Computed properties of Co4GePt (P-6m2)

This crystal was built from Ru4GeSi (P-6m2; itself made from Ni2Si by substitution) by replacing Ru by Co, then replacing Si by Pt.

The geometry is from PBE (our DFT code, 420 eV cutoff) under symmetry constraints. Single-point runs followed with r2SCAN (our DFT code). Values from the machine-learned potential MACE-MPA-0 follow a separate relaxation.

Computing times, on virtual CPUs of a shared Intel Xeon (Granite Rapids) server
Method | k-points | One run
PBE (our DFT code) | 11×11×8 | 1.7 min on 4 CPUs
r2SCAN (our DFT code) | 11×11×8 | 2.3 min on 2 CPUs
MACE-MPA-0 | n/a | under 1 s on 1 CPU
One run is the wall time to compute the 6-atom cell from scratch, at fixed geometry with those k-points, plus any analysis of its bands, orbitals and charges, which differs between methods.

A machine-learned potential finds that this structure, once disturbed, distorts and gains at least 99 meV per atom. The density of states is a broadened average over interpolated bands, and can be 20% or more from the value at the Fermi level itself. Bulk Co4GePt was computed with parallel spins. At its relaxed geometry under PBE, one antiparallel start ends about 50 meV per magnetic atom higher, and no other order was tried.

The crystal is hexagonal (P-6m2). Its primitive cell in POSCAR format:
Co4GePt
1.0
4.1246 0 0
-2.0623 3.572 0
0 0 5.0858
Pt Ge Co
1 1 4
Direct
0.3333 0.6667 0.5
0.6667 0.3333 0
0.3333 0.6667 0
0.6667 0.3333 0.5
0 0 0.2557
0 0 0.7443

Property | PBE | MACE-MPA-0 | r2SCAN
Formation energy (eV/atom) | 0.035 | 0.026 | n/a
Spin moment per atom (μB) | 0.96 | n/a | 1.18
Volume per atom (Å³) | 12.49 | 12.45 | n/a
Bulk modulus (GPa) | n/a | 209 | n/a
Density of states at E_F (states/eV per atom) | 1.20 | n/a | 0.99

It has no band gap in PBE, and the states at the Fermi level are mainly Co d. Local-orbital PBE in the program CP2K has no result, as it didn't converge within the allowed steps.

At 0 K, MACE-MPA-0 finds it unstable, with imaginary vibration at the zone centre (down to 40i cm⁻¹). In PBE it is unstable against its elements.